Relaxed structures: CuFeSe2

Biaxial strain was applied to CuFeSe2 in the (001) plane. Positive strain is tensile. Indices refer to the conventional cell of the ordered crystal (P-42m). The atoms and the rest of the lattice relaxed, so that the only stress is the imposed one.

CuFeSe2 (P-42m), -3% biaxial strain in the (001) plane, spin-polarized, relaxed in PBEsol:
{"group": "P-42m", "cell": {"a": 5.186, "c": 5.482}, "sites": [["Cu", "1a", 0, 0, 0], ["Cu", "1c", 0, 0, 0.5], ["Fe", "2e", 0, 0.5, 0], ["Se", "4n", 0.2722, 0.2722, 0.7389]]}

CuFeSe2 (P-42m), -1.5% biaxial strain in the (001) plane, spin-polarized, relaxed in PBEsol:
{"group": "P-42m", "cell": {"a": 5.266, "c": 5.4}, "sites": [["Cu", "1a", 0, 0, 0], ["Cu", "1c", 0, 0, 0.5], ["Fe", "2e", 0, 0.5, 0], ["Se", "4n", 0.2705, 0.2705, 0.7396]]}

CuFeSe2 (P-42m), +1.5% biaxial strain in the (001) plane, spin-polarized, relaxed in PBEsol:
{"group": "P-42m", "cell": {"a": 5.426, "c": 5.259}, "sites": [["Cu", "1a", 0, 0, 0], ["Cu", "1c", 0, 0, 0.5], ["Fe", "2e", 0, 0.5, 0], ["Se", "4n", 0.2667, 0.2667, 0.7416]]}

CuFeSe2 (P-42m), +3% biaxial strain in the (001) plane, spin-polarized, relaxed in PBEsol:
{"group": "P-42m", "cell": {"a": 5.507, "c": 5.198}, "sites": [["Cu", "1a", 0, 0, 0], ["Cu", "1c", 0, 0, 0.5], ["Fe", "2e", 0, 0.5, 0], ["Se", "4n", 0.2646, 0.2646, 0.7429]]}

CuFeSe2 (P-42m), +3% biaxial strain in the (001) plane, other dimensions held, spin-polarized, relaxed in PBEsol:
{"group": "P-42m", "cell": {"a": 5.507, "c": 5.326}, "sites": [["Cu", "1a", 0, 0, 0], ["Cu", "1c", 0, 0, 0.5], ["Fe", "2e", 0, 0.5, 0], ["Se", "4n", 0.2624, 0.2624, 0.746]]}
